Relaxed structures: YPd2Ge2

In YPd2Ge2, every Pd atom was replaced by Pt or Au. Each began in the structure of YPd2Ge2, and the atoms and the lattice relaxed within its symmetry.

YPd2Ge2 (I4/mmm), relaxed in WC (GPAW):
{"group": "I4/mmm", "cell": {"a": 4.208, "c": 10.129}, "sites": [["Ge", "4e", 0, 0, 0.3804], ["Pd", "4d", 0, 0.5, 0.25], ["Y", "2a", 0, 0, 0]]}

YPd2Ge2 (I4/mmm), relaxed in r2SCAN+rVV10 (VASP):
{"group": "I4/mmm", "cell": {"a": 4.22, "c": 10.122}, "sites": [["Ge", "4e", 0, 0, 0.3809], ["Pd", "4d", 0, 0.5, 0.25], ["Y", "2a", 0, 0, 0]]}

YPd2Ge2 (I4/mmm), relaxed in OFR2 (VASP):
{"group": "I4/mmm", "cell": {"a": 4.21, "c": 10.114}, "sites": [["Ge", "4e", 0, 0, 0.3808], ["Pd", "4d", 0, 0.5, 0.25], ["Y", "2a", 0, 0, 0]]}

YPd2Ge2 (I4/mmm), relaxed in optB88-vdW (CP2K):
{"group": "I4/mmm", "cell": {"a": 4.301, "c": 10.195}, "sites": [["Ge", "4e", 0, 0, 0.3803], ["Pd", "4d", 0, 0.5, 0.25], ["Y", "2a", 0, 0, 0]]}

YPt2Ge2 (I4/mmm), unstable to distortion according to a learned potential, relaxed in WC (GPAW):
{"group": "I4/mmm", "cell": {"a": 4.304, "c": 9.891}, "sites": [["Ge", "4e", 0, 0, 0.3775], ["Pt", "4d", 0, 0.5, 0.25], ["Y", "2a", 0, 0, 0]]}

YPt2Ge2 (I4/mmm), unstable to distortion according to a learned potential, relaxed in OFR2 (VASP):
{"group": "I4/mmm", "cell": {"a": 4.309, "c": 9.827}, "sites": [["Ge", "4e", 0, 0, 0.3771], ["Pt", "4d", 0, 0.5, 0.25], ["Y", "2a", 0, 0, 0]]}

YAu2Ge2 (I4/mmm), relaxed in PBEsol (our DFT code):
{"group": "I4/mmm", "cell": {"a": 4.297, "c": 10.487}, "sites": [["Au", "4d", 0, 0.5, 0.25], ["Ge", "4e", 0, 0, 0.3861], ["Y", "2a", 0, 0, 0]]}

YAu2Ge2 (I4/mmm), relaxed in WC (GPAW):
{"group": "I4/mmm", "cell": {"a": 4.327, "c": 10.472}, "sites": [["Au", "4d", 0, 0.5, 0.25], ["Ge", "4e", 0, 0, 0.3856], ["Y", "2a", 0, 0, 0]]}

YAu2Ge2 (I4/mmm), relaxed in r2SCAN+rVV10 (VASP):
{"group": "I4/mmm", "cell": {"a": 4.311, "c": 10.507}, "sites": [["Au", "4d", 0, 0.5, 0.25], ["Ge", "4e", 0, 0, 0.3866], ["Y", "2a", 0, 0, 0]]}

YAu2Ge2 (I4/mmm), relaxed in OFR2 (VASP):
{"group": "I4/mmm", "cell": {"a": 4.299, "c": 10.489}, "sites": [["Au", "4d", 0, 0.5, 0.25], ["Ge", "4e", 0, 0, 0.3865], ["Y", "2a", 0, 0, 0]]}

YAu2Ge2 (I4/mmm), relaxed in HSE06 (our DFT code):
{"group": "I4/mmm", "cell": {"a": 4.315, "c": 10.59}, "sites": [["Au", "4d", 0, 0.5, 0.25], ["Ge", "4e", 0, 0, 0.3868], ["Y", "2a", 0, 0, 0]]}

YAu2Ge2 (I4/mmm), relaxed in optB88-vdW (CP2K):
{"group": "I4/mmm", "cell": {"a": 4.434, "c": 10.471}, "sites": [["Au", "4d", 0, 0.5, 0.25], ["Ge", "4e", 0, 0, 0.3843], ["Y", "2a", 0, 0, 0]]}

YAu2Ge2 (I4/mmm), held on the lattice of YPd2Ge2, relaxed in r2SCAN (our DFT code):
{"group": "I4/mmm", "cell": {"a": 4.242, "c": 10.116}, "sites": [["Au", "4d", 0, 0.5, 0.25], ["Ge", "4e", 0, 0, 0.3863], ["Y", "2a", 0, 0, 0]]}

YAu2Ge2 (I4/mmm), held on the lattice of YPd2Ge2, relaxed in PBEsol (our DFT code):
{"group": "I4/mmm", "cell": {"a": 4.199, "c": 10.104}, "sites": [["Au", "4d", 0, 0.5, 0.25], ["Ge", "4e", 0, 0, 0.3865], ["Y", "2a", 0, 0, 0]]}

YAu2Ge2 (I4/mmm), held on the lattice of YPd2Ge2, relaxed in WC (GPAW):
{"group": "I4/mmm", "cell": {"a": 4.208, "c": 10.128}, "sites": [["Au", "4d", 0, 0.5, 0.25], ["Ge", "4e", 0, 0, 0.3866], ["Y", "2a", 0, 0, 0]]}

YAu2Ge2 (I4/mmm), held on the lattice of YPd2Ge2, relaxed in r2SCAN+rVV10 (VASP):
{"group": "I4/mmm", "cell": {"a": 4.221, "c": 10.122}, "sites": [["Au", "4d", 0, 0.5, 0.25], ["Ge", "4e", 0, 0, 0.3866], ["Y", "2a", 0, 0, 0]]}

YAu2Ge2 (I4/mmm), held on the lattice of YPd2Ge2, relaxed in OFR2 (VASP):
{"group": "I4/mmm", "cell": {"a": 4.21, "c": 10.112}, "sites": [["Au", "4d", 0, 0.5, 0.25], ["Ge", "4e", 0, 0, 0.3866], ["Y", "2a", 0, 0, 0]]}

YAu2Ge2 (I4/mmm), held on the lattice of YPd2Ge2, relaxed in HSE06 (our DFT code):
{"group": "I4/mmm", "cell": {"a": 4.254, "c": 10.049}, "sites": [["Au", "4d", 0, 0.5, 0.25], ["Ge", "4e", 0, 0, 0.3854], ["Y", "2a", 0, 0, 0]]}
